MgMn3SeTe3 (C2)

This crystal was modelled from MgZn3STe3 (Amm2; itself made from ZnTe by substitution) by replacing Zn by Mn, then replacing S by Se.

Method
Structure relaxed by PBEsol in our DFT code. Also run on that structure: the hybrid HSE06 (VASP).

Computing times, on virtual CPUs of a shared AMD EPYC server
Method | k-points | One run
PBEsol (our DFT code) | 4×4×3 | 92 s on 2 CPUs
r2SCAN (our DFT code) | 4×4×3 | 77 s on 2 CPUs
HSE06 (VASP) | 2×2×2 | not given
HISS (our DFT code) | 2×2×2 | 1.7 min on 2 CPUs
PBEsol+DMFT (w2dynamics) | 8×6×6 | not given
One run is the wall time to compute the 16-atom cell from scratch, at fixed geometry with those k-points, plus any analysis of its bands, orbitals and charges, which differs between methods. Semilocal runs correct the energies, forces and stresses of HSE06 (VASP) and HISS (our DFT code) for a coarse k-mesh, and a single run's time leaves them out. DMFT's k-points and times are for primitive cells, which can have fewer atoms, and one run covers its bands and all the iterations of its loop.

The relaxed crystal lies within 0.1 Å of the higher symmetry Amm2. In a test of crystals so near a higher symmetry, about one in twenty had stopped over 1 meV per atom short of its minimum. Spin-orbit coupling is left out of the properties listed below, though the crystal holds Te. The formation energy's elemental references include antiferromagnetic fcc Mn. The HSE06 k-mesh is coarse, which can put its gap about 0.05 eV off. Bulk MgMn3SeTe3 was computed with one antiparallel order, which can lower its symmetry. At its relaxed geometry under PBEsol, the parallel order ends about 225 meV per magnetic atom higher, and no other order was tried.

Structure
The crystal is monoclinic (C2). Its 16-atom cell in fractional coordinates:
a, b, c = 7.484, 7.484, 8.569 Å; α, β, γ = 89.53°, 90.47°, 70.06°
Mg 0.2498 0.2498 0
Mg 0.2498 0.2498 0.5
Se 0.6304 0.6304 0.25
Se 0.6304 0.6304 0.75
Mn 0.7374 0.7374 0
Mn 0.2772 0.7354 0.2541
Mn 0.7354 0.2772 0.2459
Mn 0.7374 0.7374 0.5
Mn 0.2772 0.7354 0.7541
Mn 0.7354 0.2772 0.7459
Te 0.1189 0.6403 0.0022
Te 0.6403 0.1189 0.9978
Te 0.1106 0.1106 0.25
Te 0.1189 0.6403 0.5022
Te 0.6403 0.1189 0.4978
Te 0.1106 0.1106 0.75

Stability
At 0 K, PBEsol finds no imaginary vibration at the zone centre.

Properties
Property | Method and value
Band gap (eV) | PBEsol gives 1.14, HSE06 gives 2.49
Formation energy (eV/atom) | PBEsol gives −0.231
Volume per atom (Å³) | PBEsol gives 28.20
Bulk modulus (GPa) | PBEsol gives 40

In PBEsol the gap is nearly direct; the valence edge is mainly Te p and Mn d; the conduction edge is mainly Mn d. r2SCAN in our DFT code disagrees on the formation energy, giving −0.788 eV/atom. LDA in the program VASP disagrees on the formation energy, giving −0.036 eV/atom. Dynamical mean-field theory (PBEsol+DMFT in w2dynamics; U = 6.8 eV and J = 0.76 eV on Mn d; a static U of 3 eV on Se p and 2 eV on Te p) describes the paramagnet at 600 K. Such results depend on U and J, and a gap is typically 0.6 eV off. The paramagnet is an insulator, whose gap is set by a wide band with few states. It has a gap of about 2.3 eV and unscreened d moments of up to 4.8 μB.